Relaxed structures: ZnTiO3

In ZnTiO3, one Zn atom in 8 was replaced by Ni, Ge or Bi. All runs used one cell of 40 atoms, in which the atoms and the lattice relaxed.

ZnTiO3 (R-3), relaxed in SG4 (VASP):
{"group": "R-3", "cell": {"a": 5.07, "c": 13.845}, "sites": [["O", "18f", 0.0168, 0.3711, 0.9209], ["Ti", "6c", 0, 0, 0.3539], ["Zn", "6c", 0, 0, 0.1395]]}

ZnTiO3 (R-3), relaxed in HSE12s (our DFT code):
{"group": "R-3", "cell": {"a": 5.046, "c": 13.847}, "sites": [["O", "18f", 0.016, 0.6438, 0.9219], ["Ti", "6c", 0, 0, 0.3526], ["Zn", "6c", 0, 0, 0.1384]]}

Ni substituting for Zn in ZnTiO3 (R-3), 1 in 8, spin-polarized, relaxed in r2SCAN (our DFT code):
{"group": "R3", "cell": {"a": 10.131, "c": 13.853}, "sites": [["Ni", "3a", 0, 0, 0.8509], ["O", "9b", 0.008, 0.3231, 0.0789], ["O", "9b", 0.0084, 0.8228, 0.0799], ["O", "9b", 0.0109, 0.8532, 0.7476], ["O", "9b", 0.0182, 0.6756, 0.5883], ["O", "9b", 0.0184, 0.175, 0.5878], ["O", "9b", 0.1591, 0.0107, 0.254], ["O", "9b", 0.1595, 0.4843, 0.5879], ["O", "9b", 0.1748, 0.1565, 0.4127], ["Ti", "3a", 0, 0, 0.3544], ["Ti", "3a", 0, 0, 0.6451], ["Ti", "9b", 0.0014, 0.5002, 0.6452], ["Ti", "9b", 0.167, 0.8326, 0.6876], ["Zn", "3a", 0, 0, 0.1395], ["Zn", "9b", 0, 0.5001, 0.1398], ["Zn", "9b", 0.0001, 0.5002, 0.8603]]}

Ni substituting for Zn in ZnTiO3 (R-3), 1 in 8, spin-polarized, relaxed in PBEsol (our DFT code):
{"group": "R3", "cell": {"a": 10.107, "c": 13.788}, "sites": [["Ni", "3a", 0, 0, 0.8501], ["O", "9b", 0.0083, 0.3233, 0.0787], ["O", "9b", 0.0087, 0.823, 0.08], ["O", "9b", 0.0112, 0.8538, 0.7484], ["O", "9b", 0.018, 0.6761, 0.5884], ["O", "9b", 0.0185, 0.1752, 0.5879], ["O", "9b", 0.1592, 0.0107, 0.2538], ["O", "9b", 0.161, 0.4857, 0.5877], ["O", "9b", 0.175, 0.1567, 0.4127], ["Ti", "3a", 0, 0, 0.3541], ["Ti", "3a", 0, 0, 0.6458], ["Ti", "9b", 0.0018, 0.5004, 0.6452], ["Ti", "9b", 0.167, 0.8324, 0.6873], ["Zn", "3a", 0, 0, 0.1393], ["Zn", "9b", 0, 0.5001, 0.8604], ["Zn", "9b", 0.1666, 0.8333, 0.473]]}

Ni substituting for Zn in ZnTiO3 (R-3), 1 in 8, spin-polarized, relaxed in r2SCAN+rVV10 (our DFT code):
{"group": "R3", "cell": {"a": 10.111, "c": 13.792}, "sites": [["Ni", "3a", 0, 0, 0.8511], ["O", "9b", 0.0082, 0.3233, 0.0791], ["O", "9b", 0.0086, 0.8229, 0.0801], ["O", "9b", 0.0108, 0.8532, 0.7478], ["O", "9b", 0.0182, 0.6758, 0.5881], ["O", "9b", 0.0185, 0.1752, 0.5876], ["O", "9b", 0.159, 0.0106, 0.2538], ["O", "9b", 0.1598, 0.4845, 0.5878], ["O", "9b", 0.175, 0.1566, 0.4128], ["Ti", "3a", 0, 0, 0.3543], ["Ti", "3a", 0, 0, 0.6452], ["Ti", "9b", 0.0014, 0.5003, 0.6452], ["Ti", "9b", 0.167, 0.8326, 0.6876], ["Zn", "3a", 0, 0, 0.1395], ["Zn", "9b", 0, 0.5001, 0.1398], ["Zn", "9b", 0.0001, 0.5002, 0.8603]]}

Ni substituting for Zn in ZnTiO3 (R-3), 1 in 8, spin-polarized, relaxed in HSE06 (our DFT code):
{"group": "R3", "cell": {"a": 10.125, "c": 13.895}, "sites": [["Ni", "3a", 0, 0, 0.8516], ["O", "9b", 0.0076, 0.322, 0.0782], ["O", "9b", 0.0079, 0.8215, 0.0791], ["O", "9b", 0.0119, 0.8538, 0.7467], ["O", "9b", 0.019, 0.6751, 0.589], ["O", "9b", 0.0192, 0.1746, 0.5885], ["O", "9b", 0.158, 0.4832, 0.589], ["O", "9b", 0.1595, 0.0118, 0.2548], ["O", "9b", 0.1744, 0.1553, 0.4119], ["Ti", "3a", 0, 0, 0.3535], ["Ti", "3a", 0, 0, 0.6458], ["Ti", "9b", 0.0013, 0.5002, 0.6462], ["Ti", "9b", 0.1671, 0.8326, 0.6867], ["Zn", "3a", 0, 0, 0.1386], ["Zn", "9b", 0, 0.5002, 0.1389], ["Zn", "9b", 0.0002, 0.5003, 0.8612]]}

Ni substituting for Zn in ZnTiO3 (R-3), 1 in 8, spin-polarized, relaxed in HSE12s (our DFT code):
{"group": "R3", "cell": {"a": 10.083, "c": 13.834}, "sites": [["Ni", "3a", 0, 0, 0.8524], ["O", "9b", 0.0079, 0.322, 0.0781], ["O", "9b", 0.0081, 0.8215, 0.0789], ["O", "9b", 0.0119, 0.8539, 0.7463], ["O", "9b", 0.0192, 0.6752, 0.5891], ["O", "9b", 0.0194, 0.1748, 0.5887], ["O", "9b", 0.1576, 0.4826, 0.5893], ["O", "9b", 0.1592, 0.0118, 0.255], ["O", "9b", 0.1746, 0.1552, 0.4116], ["Ti", "3a", 0, 0, 0.3526], ["Ti", "3a", 0, 0, 0.6466], ["Ti", "9b", 0.0011, 0.5002, 0.6471], ["Ti", "9b", 0.1671, 0.8328, 0.6859], ["Zn", "3a", 0, 0, 0.1384], ["Zn", "9b", 0.0002, 0.5003, 0.1387], ["Zn", "9b", 0.0003, 0.5003, 0.8613]]}

Ge substituting for Zn in ZnTiO3 (R-3), 1 in 8, relaxed in r2SCAN (our DFT code):
{"group": "R3", "cell": {"a": 10.184, "c": 13.985}, "sites": [["Ge", "3a", 0, 0, 0.8579], ["O", "9b", 0.0073, 0.8235, 0.0782], ["O", "9b", 0.0075, 0.8487, 0.742], ["O", "9b", 0.0078, 0.3231, 0.0816], ["O", "9b", 0.0173, 0.1737, 0.5862], ["O", "9b", 0.0201, 0.6734, 0.5864], ["O", "9b", 0.1457, 0.471, 0.5895], ["O", "9b", 0.1565, 0.0091, 0.2555], ["O", "9b", 0.1746, 0.1553, 0.4126], ["Ti", "3a", 0, 0, 0.3535], ["Ti", "3a", 0, 0, 0.6419], ["Ti", "9b", 0.1651, 0.3343, 0.6875], ["Ti", "9b", 0.1675, 0.8306, 0.9815], ["Zn", "3a", 0, 0, 0.1394], ["Zn", "9b", 0.0015, 0.5011, 0.8619], ["Zn", "9b", 0.0034, 0.5022, 0.1395]]}

Ge substituting for Zn in ZnTiO3 (R-3), 1 in 8, relaxed in PBEsol (our DFT code):
{"group": "R3", "cell": {"a": 10.159, "c": 13.939}, "sites": [["Ge", "3a", 0, 0, 0.8575], ["O", "9b", 0.0073, 0.8489, 0.7419], ["O", "9b", 0.0075, 0.8234, 0.0786], ["O", "9b", 0.0079, 0.3231, 0.0817], ["O", "9b", 0.0173, 0.1741, 0.5861], ["O", "9b", 0.0205, 0.6737, 0.5864], ["O", "9b", 0.1466, 0.4718, 0.5896], ["O", "9b", 0.1565, 0.0091, 0.2555], ["O", "9b", 0.1747, 0.1554, 0.4126], ["Ti", "3a", 0, 0, 0.3533], ["Ti", "3a", 0, 0, 0.6418], ["Ti", "9b", 0.1652, 0.3344, 0.6873], ["Ti", "9b", 0.1675, 0.8307, 0.9818], ["Zn", "3a", 0, 0, 0.1392], ["Zn", "9b", 0.0017, 0.5014, 0.862], ["Zn", "9b", 0.0032, 0.502, 0.1393]]}

Ge substituting for Zn in ZnTiO3 (R-3), 1 in 8, relaxed in SG4 (VASP):
{"group": "R3", "cell": {"a": 10.174, "c": 13.953}, "sites": [["Ge", "3a", 0, 0, 0.8573], ["O", "9b", 0.0076, 0.8231, 0.0785], ["O", "9b", 0.0078, 0.8497, 0.7421], ["O", "9b", 0.0081, 0.3227, 0.0815], ["O", "9b", 0.0177, 0.1743, 0.5863], ["O", "9b", 0.0209, 0.6738, 0.5864], ["O", "9b", 0.1469, 0.4721, 0.5894], ["O", "9b", 0.1565, 0.0094, 0.2555], ["O", "9b", 0.1748, 0.1552, 0.4126], ["Ti", "3a", 0, 0, 0.3533], ["Ti", "3a", 0, 0, 0.642], ["Ti", "9b", 0.1652, 0.3344, 0.6872], ["Ti", "9b", 0.1675, 0.8308, 0.9818], ["Zn", "3a", 0, 0, 0.1395], ["Zn", "9b", 0.0016, 0.5014, 0.8616], ["Zn", "9b", 0.003, 0.5019, 0.1396]]}

Ge substituting for Zn in ZnTiO3 (R-3), 1 in 8, relaxed in r2SCAN+rVV10 (our DFT code):
{"group": "R3", "cell": {"a": 10.163, "c": 13.918}, "sites": [["Ge", "3a", 0, 0, 0.8582], ["O", "9b", 0.0073, 0.8489, 0.7424], ["O", "9b", 0.0075, 0.8237, 0.0784], ["O", "9b", 0.008, 0.3231, 0.0817], ["O", "9b", 0.0173, 0.1739, 0.5861], ["O", "9b", 0.0203, 0.6736, 0.5863], ["O", "9b", 0.1459, 0.4711, 0.589], ["O", "9b", 0.1563, 0.0089, 0.2553], ["O", "9b", 0.1748, 0.1554, 0.4129], ["Ti", "3a", 0, 0, 0.3536], ["Ti", "3a", 0, 0, 0.642], ["Ti", "9b", 0.1652, 0.3342, 0.6874], ["Ti", "9b", 0.1677, 0.8308, 0.9815], ["Zn", "3a", 0, 0, 0.1395], ["Zn", "9b", 0.0016, 0.5012, 0.8618], ["Zn", "9b", 0.0033, 0.502, 0.1394]]}

Ge substituting for Zn in ZnTiO3 (R-3), 1 in 8, relaxed in HSE06 (our DFT code):
{"group": "R3", "cell": {"a": 10.178, "c": 14.039}, "sites": [["Ge", "3a", 0, 0, 0.8582], ["O", "9b", 0.0067, 0.8224, 0.0772], ["O", "9b", 0.0074, 0.3219, 0.0811], ["O", "9b", 0.0085, 0.849, 0.7408], ["O", "9b", 0.0181, 0.1732, 0.587], ["O", "9b", 0.0209, 0.6727, 0.5871], ["O", "9b", 0.1432, 0.4689, 0.5906], ["O", "9b", 0.1567, 0.0101, 0.2565], ["O", "9b", 0.1743, 0.1541, 0.4118], ["Ti", "3a", 0, 0, 0.3527], ["Ti", "3a", 0, 0, 0.6428], ["Ti", "9b", 0.1647, 0.3343, 0.6867], ["Ti", "9b", 0.1673, 0.8306, 0.9822], ["Zn", "3a", 0, 0, 0.1386], ["Zn", "9b", 0.0015, 0.5007, 0.863], ["Zn", "9b", 0.0036, 0.5024, 0.1386]]}

Ge substituting for Zn in ZnTiO3 (R-3), 1 in 8, relaxed in HSE12s (our DFT code):
{"group": "R3", "cell": {"a": 10.136, "c": 13.973}, "sites": [["Ge", "3a", 0, 0, 0.8588], ["O", "9b", 0.0069, 0.8225, 0.0769], ["O", "9b", 0.0077, 0.3218, 0.0808], ["O", "9b", 0.0085, 0.8493, 0.7407], ["O", "9b", 0.0183, 0.1733, 0.5873], ["O", "9b", 0.0212, 0.673, 0.5875], ["O", "9b", 0.1426, 0.4681, 0.5904], ["O", "9b", 0.1564, 0.0101, 0.2567], ["O", "9b", 0.1745, 0.1541, 0.4117], ["Ti", "3a", 0, 0, 0.3519], ["Ti", "3a", 0, 0, 0.6436], ["Ti", "9b", 0.1648, 0.334, 0.6858], ["Ti", "9b", 0.1675, 0.831, 0.9831], ["Zn", "3a", 0, 0, 0.1386], ["Zn", "9b", 0.0015, 0.5008, 0.8631], ["Zn", "9b", 0.0037, 0.5023, 0.1385]]}

Bi substituting for Zn in ZnTiO3 (R-3), 1 in 8, spin-polarized, relaxed in r2SCAN (our DFT code):
{"group": "R3", "cell": {"a": 10.255, "c": 14.065}, "sites": [["Bi", "3a", 0, 0, 0.8647], ["O", "9b", 0.005, 0.826, 0.0743], ["O", "9b", 0.0061, 0.847, 0.7423], ["O", "9b", 0.0085, 0.3235, 0.0819], ["O", "9b", 0.017, 0.1716, 0.5864], ["O", "9b", 0.0202, 0.6723, 0.5865], ["O", "9b", 0.1328, 0.4572, 0.588], ["O", "9b", 0.1539, 0.0048, 0.2554], ["O", "9b", 0.1762, 0.155, 0.4136], ["Ti", "3a", 0, 0, 0.3507], ["Ti", "3a", 0, 0, 0.6408], ["Ti", "9b", 0.1634, 0.3348, 0.6873], ["Ti", "9b", 0.1688, 0.8259, 0.9837], ["Zn", "3a", 0, 0, 0.1408], ["Zn", "9b", 0.0003, 0.5004, 0.8631], ["Zn", "9b", 0.0107, 0.5047, 0.1385]]}

Bi substituting for Zn in ZnTiO3 (R-3), 1 in 8, spin-polarized, relaxed in PBEsol (our DFT code):
{"group": "R3", "cell": {"a": 10.225, "c": 14.034}, "sites": [["Bi", "3a", 0, 0, 0.8641], ["O", "9b", 0.0051, 0.8463, 0.7419], ["O", "9b", 0.0056, 0.8256, 0.0752], ["O", "9b", 0.0084, 0.3231, 0.082], ["O", "9b", 0.017, 0.1721, 0.586], ["O", "9b", 0.0206, 0.6725, 0.5866], ["O", "9b", 0.133, 0.4578, 0.5882], ["O", "9b", 0.1543, 0.0059, 0.2553], ["O", "9b", 0.1757, 0.1542, 0.4136], ["Ti", "3a", 0, 0, 0.3503], ["Ti", "3a", 0, 0, 0.6406], ["Ti", "9b", 0.1638, 0.3344, 0.687], ["Ti", "9b", 0.1687, 0.8266, 0.9842], ["Zn", "3a", 0, 0, 0.1404], ["Zn", "9b", 0.0012, 0.5011, 0.8632], ["Zn", "9b", 0.0112, 0.5047, 0.1383]]}

Bi substituting for Zn in ZnTiO3 (R-3), 1 in 8, spin-polarized, relaxed in r2SCAN+rVV10 (our DFT code):
{"group": "R3", "cell": {"a": 10.234, "c": 13.988}, "sites": [["Bi", "3a", 0, 0, 0.8659], ["O", "9b", 0.0052, 0.8264, 0.0742], ["O", "9b", 0.006, 0.8471, 0.7427], ["O", "9b", 0.0088, 0.3234, 0.082], ["O", "9b", 0.0169, 0.1717, 0.5865], ["O", "9b", 0.0205, 0.6726, 0.5862], ["O", "9b", 0.1321, 0.4564, 0.5873], ["O", "9b", 0.1536, 0.0045, 0.2552], ["O", "9b", 0.1764, 0.1552, 0.414], ["Ti", "3a", 0, 0, 0.3509], ["Ti", "3a", 0, 0, 0.6411], ["Ti", "9b", 0.1633, 0.3345, 0.6873], ["Ti", "9b", 0.1689, 0.8259, 0.9836], ["Zn", "3a", 0, 0, 0.1411], ["Zn", "9b", 0.0002, 0.5004, 0.8629], ["Zn", "9b", 0.0103, 0.5044, 0.1384]]}
